Computed properties of Ag3Bi (Pm-3m)

This crystal was derived from Ag3In (Pm-3m) by replacing In by Bi.

VASP relaxed the cell in PBE, with PBE PAW potentials (Ag, Bi_d), a 450 eV cutoff, Gaussian smearing of 0.1 eV. A copy was also relaxed with the machine-learned potential PET-OMAD-S and LAK (VASP).

Computing times, on virtual CPUs of a shared server
Method | k-points | One run
PBE (VASP) | 9×9×9 | 30 s on 1 CPU
LAK (VASP) | 9×9×9 | 2 min on 1 CPU
PET-OMAD-S | n/a | under 1 s on 1 CPU
One run is the wall time to compute the 4-atom cell from scratch, at fixed geometry with those k-points, plus any analysis of its bands, orbitals and charges, which differs between methods.

The density of states is a broadened average over interpolated bands, and can be 20% or more from the value at the Fermi level itself. PBE: This metal's shear constants change too much with the k-mesh or smearing to give. The Fermi velocity is from interpolated bands, which at times puts it 10 to 20% too low.

data_Ag3Bi
_symmetry_space_group_name_H-M 'Pm-3m'
_symmetry_Int_Tables_number 221
_cell_length_a 4.382
_cell_length_b 4.382
_cell_length_c 4.382
_cell_angle_alpha 90
_cell_angle_beta 90
_cell_angle_gamma 90
loop_
_atom_site_label
_atom_site_fract_x
_atom_site_fract_y
_atom_site_fract_z
Ag1 0 0.5 0.5
Bi1 0 0 0

At 0 K, PBE finds no imaginary vibration at the zone centre. In PBE it is unstable against its elements.

Formation energy (eV/atom): PBE gives 0.061, PET-OMAD-S gives 0.064
Volume per atom (Å³): PBE gives 21.04, PET-OMAD-S gives 19.60, LAK gives 22.67
Bulk modulus (GPa): PBE gives 72, PET-OMAD-S gives 82
Density of states at E_F (states/eV per atom): PBE gives 0.31, LAK gives 0.32
Highest phonon at Γ (cm⁻¹): PBE gives 113, PET-OMAD-S gives 126, LAK gives 106
Mean Fermi velocity (10⁵ m/s): PBE gives 10.7, LAK gives 10.1

It has no band gap in PBE.